Relaxed structures: Hf3Cu2Zn3

One point defect at a time was put into Hf3Cu2Zn3: Cu vacancy; Cu-on-Zn antisite; Xe interstitial. The perfect cell has 24 atoms. Its lattice was held, and the atoms relaxed.

Hf3Cu2Zn3 (P-62m), relaxed in r2SCAN:
{"group": "P-62m", "cell": {"a": 6.569, "c": 3.57}, "sites": [["Cu", "2d", "1/3", "2/3", 0.5], ["Hf", "3f", 0, 0.3998, 0], ["Zn", "3g", 0, 0.7651, 0.5]]}

Hf3Cu2Zn3 (P-62m), relaxed in PBEsol:
{"group": "P-62m", "cell": {"a": 6.548, "c": 3.526}, "sites": [["Cu", "2c", "1/3", "2/3", 0], ["Hf", "3g", 0, 0.3998, 0.5], ["Zn", "3f", 0, 0.7653, 0]]}

A neutral Cu vacancy in Hf3Cu2Zn3 (P-62m), 24-atom cell, relaxed in r2SCAN:
{"group": "R3", "cell": {"a": 11.377, "c": 10.709}, "sites": [["Cu", "3a", 0, 0, 0.1727], ["Cu", "3a", 0, 0, 0.8262], ["Cu", "9b", 0.0027, 0.6678, 0.8331], ["Hf", "9b", 0.0628, 0.8685, 0.6586], ["Hf", "9b", 0.0638, 0.8711, 0.3424], ["Hf", "9b", 0.0648, 0.8686, 0.9992], ["Zn", "9b", 0.1515, 0.4051, 0.1703], ["Zn", "9b", 0.1562, 0.4112, 0.4975], ["Zn", "9b", 0.1576, 0.4107, 0.8324]]}

A neutral Cu vacancy in Hf3Cu2Zn3 (P-62m), 24-atom cell, relaxed in PBEsol:
{"group": "R3", "cell": {"a": 11.341, "c": 10.579}, "sites": [["Cu", "3a", 0, 0, 0.4956], ["Cu", "3a", 0, 0, 0.8356], ["Cu", "9b", 0.0025, 0.6674, 0.4998], ["Hf", "9b", 0.062, 0.8689, 0.3253], ["Hf", "9b", 0.0627, 0.8722, 0.0097], ["Hf", "9b", 0.0659, 0.8678, 0.6655], ["Zn", "9b", 0.1508, 0.4044, 0.8382], ["Zn", "9b", 0.1562, 0.4108, 0.1635], ["Zn", "9b", 0.1579, 0.4109, 0.4987]]}

A neutral Cu-on-Zn antisite in Hf3Cu2Zn3 (P-62m), 24-atom cell, relaxed in r2SCAN:
24
Lattice="6.5687 0 3.5698 -3.2844 5.6887 3.5698 -3.2844 -5.6887 3.5698" pbc="T T T"
Cu -0.798 1.383 1.706
Zn -0.717 -1.325 1.835
Zn 1.506 -0.041 1.835
Hf -2.549 0.147 3.504
Hf 1.147 2.281 3.504
Hf -1.961 3.397 3.462
Hf -1.891 -3.496 3.625
Hf 3.973 -0.11 3.625
Hf 1.354 -2.344 3.67
Cu -3.267 -1.849 5.156
Cu 3.235 1.905 5.156
Zn -0.781 -1.324 5.337
Zn 1.538 0.015 5.337
Cu -3.242 1.933 5.359
Cu -0.053 3.774 5.359
Cu -0.007 -3.848 5.544
Cu 3.336 -1.918 5.544
Zn -0.766 1.326 5.469
Hf 1.275 -2.208 7.136
Hf -2.701 -0.016 7.148
Hf 1.365 2.331 7.148
Zn -0.807 -1.342 8.893
Zn 1.566 0.027 8.893
Zn -0.753 1.305 8.913

A neutral Cu-on-Zn antisite in Hf3Cu2Zn3 (P-62m), 24-atom cell, relaxed in PBEsol:
24
Lattice="6.5477 0 3.5264 -3.2738 5.6705 3.5264 -3.2738 -5.6705 3.5264" pbc="T T T"
Cu -0.799 1.384 1.656
Zn -0.711 -1.32 1.824
Zn 1.498 -0.045 1.824
Hf -1.958 3.391 3.413
Hf -2.53 0.164 3.459
Hf 1.123 2.273 3.459
Hf -1.877 -3.493 3.581
Hf 1.351 -2.34 3.636
Hf 3.964 -0.121 3.581
Cu -3.254 -1.838 5.08
Cu 3.218 1.899 5.08
Zn -0.782 -1.32 5.27
Zn 1.534 0.017 5.27
Cu -3.225 1.929 5.296
Cu -0.058 3.757 5.296
Zn -0.76 1.317 5.433
Cu -0.013 -3.841 5.488
Cu 3.333 -1.909 5.488
Hf 1.27 -2.199 7.043
Hf -2.701 -0.02 7.064
Hf 1.368 2.329 7.064
Zn -0.805 -1.338 8.773
Zn 1.561 0.028 8.773
Zn -0.749 1.297 8.809

A neutral Xe interstitial in Hf3Cu2Zn3 (P-62m), 24-atom cell, relaxed in r2SCAN:
25
Lattice="6.5687 0 3.5698 -3.2844 5.6887 3.5698 -3.2844 -5.6887 3.5698" pbc="T T T"
Zn -0.749 -1.503 1.853
Zn -0.749 1.442 1.853
Xe 1.623 -0.031 2.746
Hf -1.76 -3.356 3.531
Hf -1.76 3.295 3.531
Hf -2.529 -0.031 3.584
Hf 1.367 -2.62 3.727
Hf 1.367 2.559 3.727
Hf 4.203 -0.031 3.813
Cu -3.145 -1.94 5.248
Cu -3.145 1.878 5.248
Cu 3.311 -1.954 5.443
Zn -0.66 -1.382 5.366
Zn -0.66 1.32 5.366
Cu 3.311 1.892 5.443
Cu 0.099 -3.854 5.508
Cu 0.099 3.793 5.508
Zn 1.598 -0.031 5.697
Hf -2.556 -0.031 7.068
Hf 1.36 -2.329 7.205
Zn -6.287 -0.031 7.2
Hf 1.36 2.268 7.205
Zn 1.738 -0.031 8.811
Zn -0.698 -1.352 8.916
Zn -0.698 1.29 8.916

A neutral Xe interstitial in Hf3Cu2Zn3 (P-62m), 24-atom cell, relaxed in PBEsol:
25
Lattice="6.5477 0 3.5264 -3.2738 5.6705 3.5264 -3.2738 -5.6705 3.5264" pbc="T T T"
Zn -0.723 -1.5 1.774
Zn -0.723 1.438 1.774
Xe 1.569 -0.031 2.723
Hf -1.815 -3.267 3.483
Hf -2.45 -0.031 3.495
Hf -1.815 3.206 3.483
Hf 4.277 -0.031 3.633
Hf 1.185 -2.565 3.766
Hf 1.185 2.503 3.766
Cu 3.35 -1.951 5.096
Cu 3.35 1.89 5.096
Cu -3.123 -1.878 5.287
Cu -3.123 1.817 5.287
Cu 0.015 -3.759 5.642
Zn -0.708 -1.328 5.557
Zn 1.632 -0.031 5.579
Zn -0.708 1.267 5.557
Cu 0.015 3.697 5.642
Hf 1.583 -2.303 7.048
Hf 1.583 2.242 7.048
Zn -6.181 -0.031 7.053
Hf -2.797 -0.031 7.189
Zn 1.76 -0.031 8.62
Zn -0.642 -1.339 8.653
Zn -0.642 1.278 8.653
